Computed properties of TaNbAgCl12 (P1)

TaNbAgCl12 was built from Ta2AgF12 (P-1) by replacing F by Cl, then replacing 50% of the Ta by Nb in an ordered pattern.

We optimised the atoms and lattice with plane-wave r2SCAN+D3(BJ) in our DFT code. For comparison we relaxed it with the hybrid HSE06+D3(BJ) (our DFT code).

Computing times, on virtual CPUs of a shared AMD EPYC server
Method | k-points | One run
r2SCAN+D3(BJ) (our DFT code) | 6×6×3 | 2.9 min on 2 CPUs
r2SCAN+D3(BJ)-ATM (our DFT code) | 6×6×3 | 2.9 min on 1 CPU
HSE06+D3(BJ) (our DFT code) | 6×6×3 | 2.4 min on 8 CPUs
One run is the wall time to compute the 15-atom cell from scratch, at fixed geometry with those k-points, plus any analysis of its bands, orbitals and charges, which differs between methods.

HSE06+D3(BJ) (our DFT code): In tests on layered crystals, this functional made a layer's own lattice about 1% too small, and put the layers about 3% too close. HSE06+D3(BJ) tends to make a metal's bands too wide and its moments too large, so a GGA is often nearer to measurement. The density of states is a broadened average over interpolated bands, and can be 20% or more from the value at the Fermi level itself. A review of the runs doubts the density of states, as the average over energy may be far from the value at the Fermi level itself, and can even change the other way.

Property | Method and value
Formation energy (eV/atom) | r2SCAN+D3(BJ) gives −1.361, HSE06+D3(BJ) gives −1.201
Volume per atom (Å³) | r2SCAN+D3(BJ) gives 25.25, HSE06+D3(BJ) gives 24.91
Density of states within 0.4 eV of E_F (states/eV per atom) | r2SCAN+D3(BJ) gives 0.20, HSE06+D3(BJ) gives 0.18

It has no band gap in r2SCAN+D3(BJ), and the states at the Fermi level are mainly Cl p and Ag d. It has none in HSE06+D3(BJ) either. BEEF-vdW in the program VASP disagrees on the volume per atom, giving 28.78 Å³. Local-orbital LDA in the program SIESTA disagrees on the volume per atom, giving 22.42 Å³.

At 0 K, r2SCAN+D3(BJ) finds no imaginary vibration at the zone centre.

The crystal is triclinic (P1). Its primitive cell in POSCAR format:
TaNbAgCl12
1.0
6.2302 -0.0703 0.1008
2.9329 5.8573 0.0584
0.4303 2.8367 10.3344
Cl Ag Nb Ta
12 1 1 1
Direct
0.1734 0.2574 0.2722
0.8262 0.7442 0.7282
0.2123 0.2542 0.9487
0.7871 0.745 0.0518
0.2011 0.2593 0.6334
0.7987 0.7384 0.3665
0.2899 0.738 0.8763
0.7101 0.2623 0.1249
0.2839 0.7574 0.5531
0.7169 0.2429 0.4458
0.3504 0.7063 0.223
0.6497 0.2949 0.7781
0.0009 0.9997 0.0001
0.2292 0.5131 0.733
0.77 0.487 0.265